Zr2Pt (Immm)

Zr2Pt was derived from Zr2Au (C2/m) by replacing Au by Pt.

Our DFT code relaxed the cell in r2SCAN, with our DFT code's soft PAW datasets, plane waves to 500 eV, Gaussian smearing of 0.1 eV. A copy was also relaxed with the hybrid HSE06 (our DFT code), PBEsol (our DFT code) and the machine-learned potential PET-OMat-S.

Computing times, on virtual CPUs of a shared AMD EPYC server
Method | k-points | One run
r2SCAN (our DFT code) | 11×11×6 | 2 min on 1 CPU
PBEsol (our DFT code) | 11×11×6 | 69 s on 1 CPU
MS-PBEl (VASP) | 11×11×6 | not given
r2SCAN+SOC (our DFT code) | 11×11×6 | 73 s on 4 CPUs
HSE06 (our DFT code) | 9×9×5 | 71 s on 6 CPUs
PET-OMat-S | n/a | under 1 s on 1 CPU
One run is the wall time to compute the 6-atom cell from scratch, at fixed geometry with those k-points, plus any analysis of its bands, orbitals and charges, which differs between methods.

To within 0.02 Å, the relaxed crystal has the higher symmetry I4/mmm. In a test of crystals so near a higher symmetry, about one in twenty had stopped over 1 meV per atom short of its minimum. HSE06 tends to make a metal's bands too wide and its moments too large, so a GGA is often nearer to measurement. The density of states is a broadened average over interpolated bands, and can be 20% or more from the value at the Fermi level itself.

data_Zr2Pt
_symmetry_space_group_name_H-M 'Immm'
_symmetry_Int_Tables_number 71
_cell_length_a 3.369
_cell_length_b 3.374
_cell_length_c 10.523
_cell_angle_alpha 90
_cell_angle_beta 90
_cell_angle_gamma 90
loop_
_atom_site_label
_atom_site_fract_x
_atom_site_fract_y
_atom_site_fract_z
Zr1 0 0 0.1557
Pt1 0 0 0.5

At 0 K, r2SCAN finds no imaginary vibration at the zone centre.

Property | r2SCAN | HSE06 | PBEsol | PET-OMat-S
Formation energy (eV/atom) | −0.788 | −0.818 | −0.731 | −0.714
Volume per atom (Å³) | 19.94 | 19.82 | 19.37 | 20.05
Bulk modulus (GPa) | n/a | 147 | 151 | 135
Density of states within 0.4 eV of E_F (states/eV per atom) | 0.56 | 0.45 | 0.62 | n/a
Shear modulus (GPa) | n/a | 63 | 61 | 49
Debye temperature from elasticity (K) | n/a | 301 | 295 | 267

It has no band gap in r2SCAN. It has none in HSE06 either. The force field EAM disagrees on the shear modulus, giving 27 GPa.